Crystal record: ZrCoZn (Cmcm)

The starting structure is a calculated one from the Alexandria database (agm005636882).

The geometry is from r2SCAN (our DFT code, 500 eV cutoff) under symmetry constraints. Values from the hybrid HSE06 (our DFT code), PBEsol (our DFT code) and the machine-learned potential MACE-MPA-0 follow a separate relaxation.

Computing times, on virtual CPUs of a shared Intel Xeon server
Method | k-points | One run
r2SCAN (our DFT code) | 10×10×7 | 2.4 min on 1 CPU
PBEsol (our DFT code) | 10×10×7 | 44 s on 1 CPU
OFR2 (VASP) | 10×10×7 | not given
r2SCAN (our DFT code, second run) | 10×10×7 | 74 s on 1 CPU
HSE06 (our DFT code) | 8×8×6 | 92 s on 4 CPUs
HISS (our DFT code) | 8×8×6 | 1.7 min on 4 CPUs
MACE-MPA-0 | n/a | under 1 s on 1 CPU
PBEsol+DMFT (w2dynamics) | 10×10×6 | not given
One run is the wall time to compute the 6-atom cell from scratch, at fixed geometry with those k-points, plus any analysis of its bands, orbitals and charges, which differs between methods. DMFT's k-points and times are for primitive cells, which can have fewer atoms, and one run covers its bands and all the iterations of its loop.

The properties listed below are for a state with no moment on Co. HSE06 tends to make a metal's bands too wide and its moments too large, so a GGA is often nearer to measurement. The density of states is a broadened average over interpolated bands, and can be 20% or more from the value at the Fermi level itself.

The crystal is orthorhombic, Cmcm (No. 63), with a = 4.001 Å, b = 8.941 Å, c = 5.085 Å. Its sites are Co 4c (0, 0.404, 1/4); Zn 4a (0, 0, 0); Zr 4c (0, 0.707, 1/4).

Formation energy (eV/atom): r2SCAN gives −0.309, HSE06 gives −0.151, PBEsol gives −0.394, MACE-MPA-0 gives −0.366
Volume per atom (Å³): r2SCAN gives 15.16, HSE06 gives 15.18, PBEsol gives 14.85, MACE-MPA-0 gives 15.47
Bulk modulus (GPa): HSE06 gives 149, PBEsol gives 156, MACE-MPA-0 gives 141
Density of states at E_F (states/eV per atom): r2SCAN gives 0.54, HSE06 gives 0.41, PBEsol gives 0.59
Shear modulus (GPa): HSE06 gives 67, PBEsol gives 69, MACE-MPA-0 gives 59
Debye temperature from elasticity (K): HSE06 gives 391, PBEsol gives 397, MACE-MPA-0 gives 369
Highest phonon at Γ (cm⁻¹): r2SCAN gives 253, HSE06 gives 254, PBEsol gives 261, MACE-MPA-0 gives 231

It has no band gap in r2SCAN, and the states at the Fermi level are mainly Zr d and Co d. It has none in HSE06 or HISS either. Dynamical mean-field theory (PBEsol+DMFT in w2dynamics; U = 7.3 eV and J = 0.88 eV on Co d) describes the paramagnet at 600 K. Such results depend on U and J. The paramagnet is a Fermi liquid. It has a mass enhancement of 1.2 and no large unscreened d moment.

At 0 K, r2SCAN finds no imaginary vibration at the zone centre.